Relaxed structures: PtPdIn

One point defect at a time was put into PtPdIn: Pt-on-Pd antisite; Pt vacancy (next to 4 In, 6 Pd and 2 Pt); Pt vacancy (next to 6 In, 4 Pd and 2 Pt). The perfect cell has 36 atoms. Its lattice was held, and the atoms relaxed.

A neutral Pt-on-Pd antisite in PtPdIn (C2/m), 36-atom cell, relaxed in r2SCAN:
36
Lattice="8.721 0 -0.7883 3.5191 6.1942 5.2129 3.5191 -6.1942 5.2129" pbc="T T T"
Pt 0.008 0 0.002
Pt 2.718 0 0.776
In 5.47 0 1.179
Pt 8.271 0 2.023
Pt 3.952 -2.066 2.409
Pt 3.952 2.066 2.409
In 11.147 0 2.848
In 11.153 -4.128 2.851
In 11.153 4.128 2.851
In 6.787 -2.069 3.25
In 6.787 2.069 3.25
Pd 9.526 -2.064 3.646
Pd 9.526 2.064 3.646
Pd 5.17 -4.132 4.042
Pd 5.171 0 4.048
Pd 5.17 4.132 4.042
Pt 7.878 -4.129 4.817
Pt 7.877 0 4.823
Pt 7.878 4.129 4.817
Pt 3.519 -2.063 5.211
Pt 3.519 2.063 5.211
Pd 10.589 -4.125 5.59
Pd 10.587 0 5.594
Pd 10.589 4.125 5.59
Pd 6.223 -2.063 5.995
Pd 6.223 2.063 5.995
In 8.967 -2.065 6.39
In 8.967 2.065 6.39
In 4.601 -4.129 6.794
In 4.606 0 6.788
In 4.601 4.129 6.794
Pt 11.82 -2.065 7.226
Pt 11.82 2.065 7.226
Pt 7.46 0 7.621
In 10.317 0 8.443
Pd 13.062 0 8.859

A neutral Pt-on-Pd antisite in PtPdIn (C2/m), 36-atom cell, relaxed in PBEsol:
36
Lattice="8.6648 0 -0.7987 3.4862 6.1621 5.1692 3.4862 -6.1621 5.1692" pbc="T T T"
Pt 0.007 0 0.002
Pt 2.704 0 0.754
In 5.442 0 1.169
Pt 8.223 0 1.993
Pt 3.917 -2.054 2.384
Pt 3.917 2.054 2.384
In 11.066 -4.107 2.804
In 11.058 0 2.802
In 11.066 4.107 2.804
In 6.728 -2.058 3.207
In 6.728 2.058 3.207
Pd 9.449 -2.055 3.614
Pd 9.449 2.055 3.614
Pd 5.122 -4.111 4.013
Pd 5.122 0 4.016
Pd 5.122 4.111 4.013
Pt 7.817 -4.11 4.769
Pt 7.816 0 4.773
Pt 7.817 4.11 4.769
Pt 3.486 -2.052 5.167
Pt 3.486 2.052 5.167
Pd 10.516 -4.104 5.524
Pd 10.514 0 5.525
Pd 10.516 4.104 5.524
Pd 6.18 -2.052 5.931
Pd 6.18 2.052 5.931
In 8.904 -2.055 6.335
In 8.904 2.055 6.335
In 4.567 -4.104 6.744
In 4.572 0 6.737
In 4.567 4.104 6.744
Pt 11.729 -2.054 7.153
Pt 11.729 2.054 7.153
Pt 7.396 0 7.552
In 10.224 0 8.353
Pd 12.95 0 8.781

A neutral Pt vacancy (next to 4 In, 6 Pd and 2 Pt) in PtPdIn (C2/m), 36-atom cell, relaxed in r2SCAN:
{"group": "C2/m", "cell": {"a": 12.579, "b": 12.388, "c": 8.757, "beta": 118.86}, "sites": [["In", "4i", 0.151, 0, 0.4975], ["In", "4i", 0.1514, 0.5, 0.9972], ["In", "8j", 0.1485, 0.1627, 0.9987], ["In", "8j", 0.1514, 0.3334, 0.4973], ["Pd", "4i", 0.0912, 0, 0.7675], ["Pd", "4i", 0.092, 0.5, 0.2626], ["Pd", "8j", 0.0911, 0.3315, 0.7635], ["Pd", "8j", 0.0916, 0.1645, 0.2625], ["Pt", "2d", 0, 0.5, 0.5], ["Pt", "4g", 0, 0.3315, 0], ["Pt", "4h", 0, 0.1661, 0.5], ["Pt", "4i", 0.2477, 0.5, 0.7551], ["Pt", "8j", 0.2499, 0.1671, 0.7502]]}

A neutral Pt vacancy (next to 4 In, 6 Pd and 2 Pt) in PtPdIn (C2/m), 36-atom cell, relaxed in PBEsol:
{"group": "C2/m", "cell": {"a": 12.47, "b": 12.324, "c": 8.702, "beta": 118.73}, "sites": [["In", "4i", 0.152, 0, 0.4972], ["In", "4i", 0.1521, 0.5, 0.9968], ["In", "8j", 0.1488, 0.1623, 0.9982], ["In", "8j", 0.1521, 0.3334, 0.4969], ["Pd", "4i", 0.0904, 0, 0.7649], ["Pd", "4i", 0.0912, 0.5, 0.2611], ["Pd", "8j", 0.0906, 0.3316, 0.7624], ["Pd", "8j", 0.0912, 0.1651, 0.262], ["Pt", "2d", 0, 0.5, 0.5], ["Pt", "4g", 0, 0.3316, 0], ["Pt", "4h", 0, 0.1663, 0.5], ["Pt", "4i", 0.2479, 0.5, 0.7537], ["Pt", "8j", 0.2499, 0.1671, 0.7509]]}

A neutral Pt vacancy (next to 6 In, 4 Pd and 2 Pt) in PtPdIn (C2/m), 36-atom cell, relaxed in r2SCAN:
{"group": "C2/m", "cell": {"a": 12.579, "b": 12.388, "c": 8.757, "beta": 118.86}, "sites": [["In", "4i", 0.0992, 0.5, 0.2527], ["In", "4i", 0.1002, 0, 0.7513], ["In", "8j", 0.0974, 0.1625, 0.2471], ["In", "8j", 0.0978, 0.3323, 0.7531], ["Pd", "4i", 0.1561, 0.5, 0.9847], ["Pd", "4i", 0.1569, 0, 0.482], ["Pd", "8j", 0.1566, 0.1639, 0.9852], ["Pd", "8j", 0.1581, 0.3324, 0.4859], ["Pt", "2d", 0, 0.5, 0.5], ["Pt", "4g", 0, 0.3302, 0], ["Pt", "4h", 0, 0.1672, 0.5], ["Pt", "4i", 0.2485, 0.5, 0.7503], ["Pt", "8j", 0.2498, 0.3324, 0.249]]}

A neutral Pt vacancy (next to 6 In, 4 Pd and 2 Pt) in PtPdIn (C2/m), 36-atom cell, relaxed in PBEsol:
{"group": "C2/m", "cell": {"a": 12.47, "b": 12.324, "c": 8.702, "beta": 118.73}, "sites": [["In", "4i", 0.0986, 0.5, 0.2535], ["In", "4i", 0.0995, 0, 0.7534], ["In", "8j", 0.0964, 0.1621, 0.2468], ["In", "8j", 0.0968, 0.3322, 0.7529], ["Pd", "4i", 0.1569, 0.5, 0.9861], ["Pd", "4i", 0.1579, 0, 0.4844], ["Pd", "8j", 0.1583, 0.1647, 0.9871], ["Pd", "8j", 0.159, 0.3321, 0.4874], ["Pt", "2d", 0, 0.5, 0.5], ["Pt", "4g", 0, 0.3306, 0], ["Pt", "4h", 0, 0.1667, 0.5], ["Pt", "4i", 0.2483, 0.5, 0.7501], ["Pt", "8j", 0.2498, 0.3326, 0.2492]]}
